Relaxed structures: Pb3S2Se

In Pb3S2Se, a fraction x of the Pb atoms was replaced by Sn. Every composition used one cell of 12 atoms with 6 of these sites, and the atoms and the lattice relaxed.

Pb3S2Se (I4/mmm), relaxed in r2SCAN+rVV10 (our DFT code):
{"group": "I4/mmm", "cell": {"a": 4.258, "c": 17.992}, "sites": [["Pb", "2a", 0, 0, 0], ["Pb", "4e", 0, 0, 0.3302], ["S", "4e", 0, 0, 0.1666], ["Se", "2b", 0, 0, 0.5]]}

SnPb5S4Se2 (Cmmm), relaxed in r2SCAN+rVV10 (our DFT code):
{"group": "Cmmm", "cell": {"a": 5.99, "b": 17.909, "c": 5.989}, "sites": [["Pb", "2c", 0, 0.5, 0.5], ["Pb", "4i", 0, 0.33, 0], ["Pb", "4j", 0, 0.1693, 0.5], ["S", "4i", 0, 0.1626, 0], ["S", "4j", 0, 0.3335, 0.5], ["Se", "2b", 0, 0.5, 0], ["Se", "2d", 0, 0, 0.5], ["Sn", "2a", 0, 0, 0]]}

SnPb5S4Se2 (Cmmm), relaxed in PBE (CP2K):
{"group": "Cmmm", "cell": {"a": 6.085, "b": 18.18, "c": 6.084}, "sites": [["Pb", "2c", 0, 0.5, 0.5], ["Pb", "4i", 0, 0.3302, 0], ["Pb", "4j", 0, 0.1693, 0.5], ["S", "4i", 0, 0.1633, 0], ["S", "4j", 0, 0.3334, 0.5], ["Se", "2b", 0, 0.5, 0], ["Se", "2d", 0, 0, 0.5], ["Sn", "2a", 0, 0, 0]]}

Sn2PbS2Se (Cmcm), relaxed in PBE (VASP):
{"group": "Cmcm", "cell": {"a": 5.975, "b": 17.859, "c": 5.974}, "sites": [["Pb", "4c", 0, 0.4186, 0.25], ["S", "4c", 0, 0.0802, 0.75], ["S", "4c", 0, 0.4116, 0.75], ["Se", "4c", 0, 0.2487, 0.25], ["Sn", "4c", 0, 0.0782, 0.25], ["Sn", "4c", 0, 0.2523, 0.75]]}

Sn2PbS2Se (Cmcm), relaxed in r2SCAN+rVV10 (our DFT code):
{"group": "Cmcm", "cell": {"a": 5.912, "b": 17.667, "c": 5.911}, "sites": [["Pb", "4c", 0, 0.419, 0.25], ["S", "4c", 0, 0.0813, 0.75], ["S", "4c", 0, 0.4112, 0.75], ["Se", "4c", 0, 0.2484, 0.25], ["Sn", "4c", 0, 0.0791, 0.25], ["Sn", "4c", 0, 0.2508, 0.75]]}

Sn5PbS4Se2 (Amm2), unstable to distortion according to a learned potential, relaxed in r2SCAN+rVV10 (our DFT code):
{"group": "Amm2", "cell": {"a": 5.89, "b": 5.896, "c": 17.746}, "sites": [["Pb", "2b", 0.5, 0, 0.1691], ["S", "2a", 0, 0, 0.1584], ["S", "2a", 0, 0, 0.8247], ["S", "2b", 0.5, 0, 0.341], ["S", "2b", 0.5, 0, 0.6744], ["Se", "2a", 0, 0, 0.4922], ["Se", "2b", 0.5, 0, 0.0013], ["Sn", "2a", 0, 0, 0.0066], ["Sn", "2a", 0, 0, 0.3345], ["Sn", "2a", 0, 0, 0.674], ["Sn", "2b", 0.5, 0, 0.4952], ["Sn", "2b", 0.5, 0, 0.8284]]}

Sn5PbS4Se2 (Amm2), unstable to distortion according to a learned potential, relaxed in PBE (CP2K):
{"group": "Amm2", "cell": {"a": 5.987, "b": 5.988, "c": 17.944}, "sites": [["Pb", "2b", 0.5, 0, 0.1722], ["S", "2a", 0, 0, 0.1612], ["S", "2a", 0, 0, 0.8277], ["S", "2b", 0.5, 0, 0.335], ["S", "2b", 0.5, 0, 0.6642], ["Se", "2a", 0, 0, 0.4953], ["Se", "2b", 0.5, 0, 0.9956], ["Sn", "2a", 0, 0, 0.0057], ["Sn", "2a", 0, 0, 0.3344], ["Sn", "2a", 0, 0, 0.6735], ["Sn", "2b", 0.5, 0, 0.5031], ["Sn", "2b", 0.5, 0, 0.832]]}

Sn3S2Se (Fmmm), relaxed in PBEsol (our DFT code):
{"group": "Fmmm", "cell": {"a": 5.823, "b": 5.826, "c": 17.365}, "sites": [["S", "8i", 0, 0, 0.1664], ["Se", "4b", 0, 0, 0.5], ["Sn", "4a", 0, 0, 0], ["Sn", "8i", 0, 0, 0.3297]]}

Sn3S2Se (Fmmm), relaxed in r2SCAN+rVV10 (our DFT code):
{"group": "Fmmm", "cell": {"a": 5.86, "b": 5.863, "c": 17.481}, "sites": [["S", "8i", 0, 0, 0.1667], ["Se", "4b", 0, 0, 0.5], ["Sn", "4a", 0, 0, 0], ["Sn", "8i", 0, 0, 0.3298]]}

Sn3S2Se (Fmmm), relaxed in PBE (CP2K):
{"group": "Fmmm", "cell": {"a": 5.959, "b": 5.961, "c": 17.764}, "sites": [["S", "8i", 0, 0, 0.1667], ["Se", "4b", 0, 0, 0.5], ["Sn", "4a", 0, 0, 0], ["Sn", "8i", 0, 0, 0.3299]]}
